Relaxed structures: SrRuOsO6

The amount of N in SrRuOsO6 was varied, by putting it in place of one O atom in cells of 54, 27 and 9 atoms. In each cell the atoms and the lattice relaxed.

SrRuOsO6 (P312), spin-polarized, relaxed in r2SCAN (doubtful):
{"group": "P312", "cell": {"a": 5.251, "c": 5.23}, "sites": [["O", "6l", 0.3797, 0.0026, 0.3001], ["Os", "1f", "2/3", "1/3", 0.5], ["Ru", "1d", "1/3", "2/3", 0.5], ["Sr", "1a", 0, 0, 0]]}

N substituting for O in SrRuOsO6 (P312), 2.78% N, spin-polarized, relaxed in r2SCAN (doubtful):
54
Lattice="-7.8876 4.5635 -0.0182 -7.8721 -4.5368 -0.0078 5.2696 -0.0205 10.4569" pbc="T T T"
O -11.439 -1.747 1.529
O -11.511 1.744 1.512
O -6.26 1.722 1.543
O -8.861 2.827 1.548
O -8.859 -2.842 1.591
O -6.225 -1.679 1.553
O -8.517 0.032 1.556
O -3.283 -0.006 1.603
N -13.72 0.056 1.648
Os -5.296 -3.04 2.524
Ru -5.215 3.057 2.549
Ru -2.641 -1.551 2.622
Ru -7.892 -1.484 2.608
Os -2.627 1.492 2.639
Os -7.864 1.551 2.591
O -12.477 0.042 3.624
O -7.248 0.049 3.634
O -9.495 1.719 3.628
O -6.893 2.823 3.626
O -6.845 -2.758 3.679
O -4.236 -1.818 3.698
O -9.509 -1.716 3.651
O -1.983 -0.017 3.666
O -4.188 1.739 3.712
Sr -10.536 0.019 5.189
Sr -5.23 -0.022 5.189
Sr 0.032 0.006 5.206
O -3.615 -2.839 6.798
O -6.223 -1.719 6.787
O -0.967 -1.732 6.79
O -8.519 0.015 6.776
O -3.261 0.005 6.793
O 1.998 -0.002 6.79
O -6.248 1.704 6.776
O -0.997 1.705 6.79
O -3.601 2.823 6.792
Os -5.245 -3.03 7.825
Ru -7.872 -1.506 7.82
Ru -2.611 -1.52 7.834
Os -7.877 1.52 7.813
Os -2.622 1.512 7.829
Ru -5.252 3.03 7.814
O -1.609 -2.838 8.884
O -4.254 -1.737 8.88
O 0.992 -1.739 8.875
O -7.242 0.021 8.874
O -1.982 0.012 8.88
O 3.247 0.001 8.891
O -4.244 1.723 8.873
O 1.007 1.718 8.876
O -1.64 2.819 8.878
Sr -5.225 -0.007 10.432
Sr 0.03 0.005 10.43
Sr 5.198 -0.022 10.414

N substituting for O in SrRuOsO6 (P312), 2.78% N, spin-polarized, relaxed in PBEsol (doubtful):
54
Lattice="-7.8878 4.5647 -0.0138 -7.8883 -4.5656 -0.0129 5.276 -0.0007 10.2309" pbc="T T T"
O -8.896 -2.861 1.55
O -11.466 -1.771 1.487
O -6.227 -1.721 1.508
O -8.514 0.025 1.524
O -11.514 1.746 1.459
O -6.291 1.711 1.503
O -8.859 2.836 1.534
N -13.716 0.01 1.607
O -3.292 0.027 1.577
Os -5.255 -3.063 2.469
Ru -7.884 -1.524 2.541
Os -7.891 1.525 2.533
Ru -5.26 3.058 2.487
Ru -2.651 -1.525 2.558
Os -2.64 1.524 2.575
O -12.489 0.031 3.546
O -6.839 -2.795 3.59
O -9.521 -1.766 3.573
O -4.239 -1.82 3.648
O -7.281 0.029 3.561
O -2.016 0.017 3.591
O -9.496 1.726 3.552
O -6.898 2.78 3.579
O -4.191 1.779 3.652
Sr -5.239 -0.025 5.046
Sr -10.538 0.006 5.062
Sr 0.033 0.015 5.061
O -6.221 -1.742 6.642
O -0.962 -1.746 6.638
O -8.511 0.025 6.628
O -3.254 0.024 6.643
O 2.014 0.027 6.643
O -6.263 1.713 6.634
O -1.007 1.719 6.642
O -3.589 2.822 6.648
O -3.634 -2.85 6.653
Ru -7.881 -1.518 7.647
Os -7.877 1.52 7.642
Ru -5.249 3.041 7.648
Os -5.252 -3.044 7.654
Ru -2.617 -1.521 7.656
Os -2.617 1.518 7.656
O -1.593 -2.834 8.69
O -4.263 -1.765 8.691
O 0.988 -1.756 8.686
O -7.265 0.027 8.686
O -2.001 0.025 8.692
O 3.243 0.023 8.709
O -4.224 1.732 8.685
O 1.031 1.734 8.692
O -1.64 2.808 8.693
Sr -5.234 -0.007 10.199
Sr 0.015 0.004 10.208
Sr 5.233 0.002 10.199

N substituting for O in SrRuOsO6 (P312), 5.56% N, spin-polarized, relaxed in r2SCAN (doubtful):
27
Lattice="5.2755 -0.0305 5.2425 -2.6247 4.5474 5.2012 -2.5937 -4.5547 5.2237" pbc="T T T"
O -1.608 -2.849 3.653
O 3.26 0.015 3.653
O -1.638 2.823 3.659
Sr 0.063 0.025 5.183
Sr 5.154 -0.024 5.184
O 1.667 -2.858 6.76
O -0.941 -1.693 6.772
O -3.253 0.013 6.785
O 1.995 -0.036 6.846
O -0.99 1.687 6.774
O 1.709 2.763 6.775
Os -0.019 -3.062 7.731
Ru -2.614 -1.499 7.833
Os -2.599 1.529 7.818
Ru 0.046 3.033 7.766
Ru 2.64 -1.583 7.859
Os 2.643 1.465 7.881
O -1.629 2.804 8.849
O -1.565 -2.774 8.892
O 1.039 -1.862 8.927
O -1.976 0.031 8.869
O 3.281 -0.044 8.913
O 1.078 1.73 8.944
Sr 0.068 -0.063 10.413
O 1.689 2.784 12.024
O 1.692 -2.888 12.07
N -3.175 0.012 12.086

N substituting for O in SrRuOsO6 (P312), 5.56% N, spin-polarized, relaxed in PBEsol (doubtful):
27
Lattice="5.2761 -0.0012 5.1281 -2.6107 4.5671 5.0989 -2.6109 -4.5698 5.1013" pbc="T T T"
O -1.606 -2.841 3.566
O 3.267 0.033 3.581
O -1.628 2.8 3.588
Sr 0.041 0.023 5.053
Sr 5.195 0.01 5.072
O 1.661 -2.833 6.597
O -0.943 -1.715 6.619
O -3.237 0.026 6.641
O -1.008 1.705 6.621
O 1.706 2.8 6.633
O 1.989 0.025 6.702
Os 0.022 -3.065 7.57
Os -2.612 1.525 7.643
Ru 0.017 3.06 7.597
Ru -2.605 -1.521 7.652
Ru 2.627 -1.531 7.677
Os 2.639 1.522 7.701
O -1.559 -2.794 8.694
O -2.003 0.031 8.677
O 3.251 0.014 8.721
O -1.621 2.781 8.686
O 1.04 -1.84 8.766
O 1.088 1.789 8.773
Sr 0.058 -0.036 10.158
O 1.661 -2.865 11.801
N -3.157 0.008 11.825
O 1.701 2.837 11.782

N substituting for O in SrRuOsO6 (P312), 16.7% N, spin-polarized, relaxed in r2SCAN:
9
Lattice="0.0575 -0.0606 5.2534 5.2664 -0.0846 0.0609 -2.7058 4.5631 -0.0833" pbc="T T T"
O 4.279 1.567 1.601
O 1.72 2.805 1.558
N 2.005 -0.046 1.75
Os 2.568 1.432 2.548
Ru -0.024 2.98 2.571
O 3.271 -0.058 3.726
O 1.065 1.76 3.738
O 3.614 2.584 3.726
Sr 2.564 4.417 5.081

N substituting for O in SrRuOsO6 (P312), 16.7% N, spin-polarized, relaxed in PBEsol:
9
Lattice="0.0664 0.0019 5.1351 5.2532 0.0065 0.0686 -2.6211 4.5476 -0.0328" pbc="T T T"
O 4.283 1.698 1.57
O 1.714 2.863 1.555
N 2.032 0.019 1.704
Os 2.629 1.51 2.531
Ru -0.008 3.042 2.525
O 3.257 0.032 3.657
O 1.111 1.834 3.675
O 3.692 2.686 3.719
Sr 2.657 4.554 5.021
